Crystal record: Ni3Hg2Ga (P4/mmm)

This crystal was derived from Ni3Zn2Ga (P4/mmm; itself made from NiZn by substitution) by replacing Zn by Hg.

PBE: plane-wave DFT (VASP), gave the structure
MACE-MPA-0: machine-learned potential, relaxed for itself
PBEsol: plane-wave DFT (GPAW), relaxed for itself

Computing times, on virtual CPUs of a shared server
Method | k-points | One run
PBE (VASP) | 13×13×4 | not given
PBEsol (GPAW) | 13×13×4 | 2.1 min on 8 CPUs
r2SCAN (GPAW) | 13×13×4 | 2.9 min on 8 CPUs
MACE-MPA-0 | n/a | under 1 s on 1 CPU
One run is the wall time to compute the 6-atom cell from scratch, at fixed geometry with those k-points, plus any analysis of its bands, orbitals and charges, which differs between methods.

The density of states is a broadened average over interpolated bands, and can be 20% or more from the value at the Fermi level itself. The properties listed below are for a state with no moment on Ni.

Formation energy (eV/atom): PBE gives 0.001, MACE-MPA-0 gives 0.007, PBEsol gives −0.087
Volume per atom (Å³): PBE gives 14.69, MACE-MPA-0 gives 14.70, PBEsol gives 13.93
Bulk modulus (GPa): PBE gives 126, MACE-MPA-0 gives 118
Density of states at E_F (states/eV per atom): PBE gives 0.55, PBEsol gives 0.52
Shear modulus (GPa): PBE gives 33, MACE-MPA-0 gives 37
Highest phonon at Γ (cm⁻¹): PBE gives 202, MACE-MPA-0 gives 184

It has no band gap in PBE, and the states at the Fermi level are mainly Ni d.

At 0 K, PBE finds no imaginary vibration at the zone centre.

The crystal is tetragonal (P4/mmm). Its primitive cell in POSCAR format:
Ni3Hg2Ga
1.0
2.9928 0 0
0 2.9928 0
0 0 9.8404
Ni Hg Ga
3 2 1
Direct
0 0 0
0 0 0.3654
0 0 0.6346
0.5 0.5 0.1774
0.5 0.5 0.8226
0.5 0.5 0.5